VNi (I41/amd)

VNi was derived from VRu (Pm-3m) by replacing Ru by Ni, then relaxing it anew from a structure of space group Imma.

We optimised the atoms and lattice with plane-wave r2SCAN in our DFT code, keeping the symmetry. We then ran the hybrid HSE06 (our DFT code) on the result. For comparison we relaxed it with PBEsol (our DFT code).

Computing times, on virtual CPUs of a shared AMD EPYC server
Method | k-points | One run
r2SCAN (our DFT code) | 13×13×13 | 65 s on 1 CPU
r2SCAN (VASP) | 13×13×13 | not given
PBEsol (our DFT code) | 13×13×13 | 66 s on 1 CPU
MS-B86bl (VASP) | 13×13×13 | not given
r2SCAN+rVV10 (our DFT code) | 13×13×13 | 40 s on 1 CPU
HSE06 (our DFT code) | 12×12×12 | 33 s on 16 CPUs
RPA@PBEsol (VASP) | n/a | not given
One run is the wall time to compute the 4-atom cell from scratch, at fixed geometry with those k-points, plus any analysis of its bands, orbitals and charges, which differs between methods. The RPA's time for a cell covers about twenty starts of its program, on the primitive cell and several k-meshes, which count as one run.

The cell relaxed into a higher symmetry, space group 141. The cell's proportions changed by 45% as it relaxed. r2SCAN tends to overstate a metal's moments. HSE06 tends to make a metal's bands too wide and its moments too large, so a GGA is often nearer to measurement. The density of states is a broadened average over interpolated bands, and can be 20% or more from the value at the Fermi level itself. Bulk VNi (Imma) was computed with parallel spins. At its relaxed geometry under PBEsol, one antiparallel start ends about 25 meV per magnetic atom higher, and no other order was tried. That test may not hold for r2SCAN, which finds much larger moments.

Property | Method and value
Formation energy (eV/atom) | r2SCAN gives −0.110, PBEsol gives −0.076
Spin moment per atom (μB) | r2SCAN gives 0.78, HSE06 gives 0.90, PBEsol gives 0.52
Volume per atom (Å³) | r2SCAN gives 11.96, PBEsol gives 11.66
Bulk modulus (GPa) | PBEsol gives 213
Density of states at E_F (states/eV per atom) | r2SCAN gives 0.81, HSE06 gives 0.42, PBEsol gives 1.35
Shear modulus (GPa) | PBEsol gives 72

It has no band gap in r2SCAN, and the states at the Fermi level are mainly V d and Ni d. It has none in HSE06 either. The machine-learned potential SevenNet-0 disagrees on the shear modulus, giving 33 GPa.

At 0 K, PBEsol finds no imaginary vibration at the zone centre. In r2SCAN another structure, of space group Pmma, lies 69 meV/atom lower. The RPA's numerical error is about 5 meV per atom in a crystal with a clear gap and 15 in one without (40 in a magnetic metal), or at times three times that, so it doesn't resolve smaller differences. Its formation energies count from magnetic elements whose own energies can be 0.1 to 0.2 eV per atom off. In RPA@PBEsol (VASP), at the r2SCAN geometry and so with some strain energy, this crystal's formation energy from the elements is −0.062 eV/atom, and another structure, of space group Amm2, lies 36 meV/atom lower.

The crystal is tetragonal (I41/amd). Its primitive cell in fractional coordinates:
a, b, c = 3.61, 3.61, 4.471 Å; α, β, γ = 113.81°, 113.81°, 90°
V 0.875 0.625 0.75
V 0.125 0.375 0.25
Ni 0.375 0.125 0.75
Ni 0.625 0.875 0.25